Crystal record: HfWSe4 (P2/m)

This crystal was built from HfTeSe4 (P2/m) by replacing Te by W.

We optimised the atoms and lattice with plane-wave r2SCAN+rVV10 in our DFT code, keeping the symmetry. We then ran the hybrid HSE06 (our DFT code) on the result. For comparison we relaxed it with rVV10 (our DFT code).

Computing times, on virtual CPUs of a shared AMD EPYC server
Method | k-points | One run
r2SCAN+rVV10 (our DFT code) | 6×10×6 | 2.2 min on 1 CPU
r2SCAN+rVV10 (VASP) | 6×10×6 | not given
rVV10 (our DFT code) | 6×10×6 | 1.8 min on 1 CPU
LAK (VASP) | 6×10×6 | not given
TASK (VASP) | 6×10×6 | not given
HSE06 (our DFT code) | 6×10×6 | 1.9 min on 12 CPUs
One run is the wall time to compute the 6-atom cell from scratch, at fixed geometry with those k-points, plus any analysis of its bands, orbitals and charges, which differs between methods.

HSE06 tends to make a metal's bands too wide and its moments too large, so a GGA is often nearer to measurement. The density of states is a broadened average over interpolated bands, and can be 20% or more from the value at the Fermi level itself.

Method | Formation energy (eV/atom) | Volume per atom (Å³) | Density of states at E_F (states/eV per atom) | Highest phonon at Γ (cm⁻¹)
r2SCAN+rVV10 | −0.858 | 22.47 | 0.51 | n/a
HSE06 | n/a | n/a | 0.42 | n/a
rVV10 | −0.682 | 23.18 | 0.56 | 234

It has no band gap in r2SCAN+rVV10, and the states at the Fermi level are mainly W d and Se p. It has none in HSE06 either.

At 0 K, rVV10 finds no imaginary vibration at the zone centre.

The crystal is monoclinic (P2/m). Its primitive cell in fractional coordinates:
a, b, c = 6.235, 3.529, 6.128 Å; α, β, γ = 90°, 90.22°, 90°
Se 0.2563 0 0.3439
Se 0.7437 0 0.6561
Se 0.2622 0.5 0.8247
Se 0.7378 0.5 0.1753
W 0 0.5 0.5
Hf 0 0 0